Crystal record: In6PSb5 (P-4m2)

This crystal was built from In6AsSb5 (P-4m2; itself made from InSb by substitution) by replacing As by P.

VASP relaxed the cell in PBE, with PBE PAW potentials (P, In_d, Sb), a 520 eV cutoff, Gaussian smearing of 0.1 eV. A copy was also relaxed with the machine-learned potential PET-OMat-S.

Computing times, on virtual CPUs of a shared server
Method | k-points | One run
PBE (VASP) | 6×6×2 | 2.9 min on 4 CPUs
r2SCAN (VASP) | 6×6×2 | 10 min on 6 CPUs
HSEsol (VASP) | 4×4×1 | 5.3 min on 8 CPUs
PET-OMat-S | n/a | under 1 s on 1 CPU
One run is the wall time to compute the 12-atom cell from scratch, at fixed geometry with those k-points, plus any analysis of its bands, orbitals and charges, which differs between methods.

The formation energy's elemental references include orthorhombic P.

The crystal is tetragonal (P-4m2). Its primitive cell in extended XYZ format, in Å:
12
Lattice="4.6165 0 0 0 4.6165 0 0 0 19.5219" pbc="T T T"
P 2.308 2.308 9.761
In 2.308 0 11.12
In 0 2.308 14.471
In 2.308 0 17.838
In 0 2.308 1.683
In 2.308 0 5.051
In 0 2.308 8.402
Sb 2.308 2.308 16.156
Sb 0 0 0
Sb 2.308 2.308 3.366
Sb 0 0 6.725
Sb 0 0 12.797

Property | Method and value
Formation energy (eV/atom) | PBE gives −0.115, PET-OMat-S gives −0.110
Volume per atom (Å³) | PBE gives 34.67, PET-OMat-S gives 34.71
Bulk modulus (GPa) | PET-OMat-S gives 41

It has no band gap in PBE.

At 0 K, PET-OMat-S finds no imaginary vibration in a supercell of 48 atoms.